Trigonal Ti2VS4Te2 from first principles

Ti2VS4Te2 was built from W2MoS4Te2 (P3m1) by replacing Mo by V, then replacing W by Ti.

How was it computed?
We optimised the atoms and lattice with plane-wave r2SCAN+D3(BJ) in VASP, keeping the symmetry. For comparison we relaxed it with rev-vdW-DF2 (VASP).

Computing times, on virtual CPUs of a shared Intel Xeon server
Method | k-points | One run
r2SCAN+D3(BJ) (VASP) | 12×12×2 | not given
r2SCAN+D3(BJ) (GPAW) | 12×12×2 | 7 min on 8 CPUs
rev-vdW-DF2 (VASP) | 12×12×2 | not given
HSE06+D3(BJ) (VASP) | 7×7×1 | not given
PBEsol+DMFT (w2dynamics) | 12×12×2 | not given
One run is the wall time to compute the 9-atom cell from scratch, at fixed geometry with those k-points, plus any analysis of its bands, orbitals and charges, which differs between methods. DMFT's k-points and times are for primitive cells, which can have fewer atoms, and one run covers its bands and all the iterations of its loop.

A machine-learned potential finds that this structure, once disturbed, distorts and gains at least 20 meV per atom. r2SCAN+D3(BJ) tends to overstate a metal's moments. The formation energy's elemental references include the S8 molecule. The density of states is a broadened average over interpolated bands, and can be 20% or more from the value at the Fermi level itself. The spins were started parallel, and another order may lie lower.

Where are the atoms?
data_Ti2VS4Te2
_symmetry_space_group_name_H-M 'P3m1'
_symmetry_Int_Tables_number 156
_cell_length_a 3.401
_cell_length_b 3.401
_cell_length_c 19.495
_cell_angle_alpha 90
_cell_angle_beta 90
_cell_angle_gamma 120
loop_
_atom_site_label
_atom_site_fract_x
_atom_site_fract_y
_atom_site_fract_z
S1 0 0 0.2325
S2 0 0 0.3841
S3 0.3333 0.6667 0.0783
S4 0.3333 0.6667 0.9266
V1 0 0 0.6414
Te1 0.3333 0.6667 0.5484
Te2 0.3333 0.6667 0.7343
Ti1 0 0 0.0028
Ti2 0.3333 0.6667 0.3075

What does the calculation predict?
Formation energy (eV/atom): r2SCAN+D3(BJ) gives −1.038, rev-vdW-DF2 gives −0.955
Spin moment per atom (μB): r2SCAN+D3(BJ) gives 0.12, rev-vdW-DF2 gives 0.11
Volume per atom (Å³): r2SCAN+D3(BJ) gives 21.70, rev-vdW-DF2 gives 21.31
Density of states at E_F (states/eV per atom): r2SCAN+D3(BJ) gives 0.49, rev-vdW-DF2 gives 0.70

It has no band gap in r2SCAN+D3(BJ), and the states at the Fermi level are mainly Ti d. Dynamical mean-field theory (PBEsol+DMFT in w2dynamics; U = 3.7 eV and J = 0.57 eV on Ti d; U = 4.9 eV and J = 0.64 eV on V d; a static U of 3 eV on S p and 2 eV on Te p) describes the paramagnet at 600 K. Such results depend on U and J, and some true Mott insulators stay metals. The paramagnet is a metal whose quasiparticles are damped, so its mass enhancement is rough. It has a mass enhancement of 1.6 and unscreened d moments of up to 0.8 μB.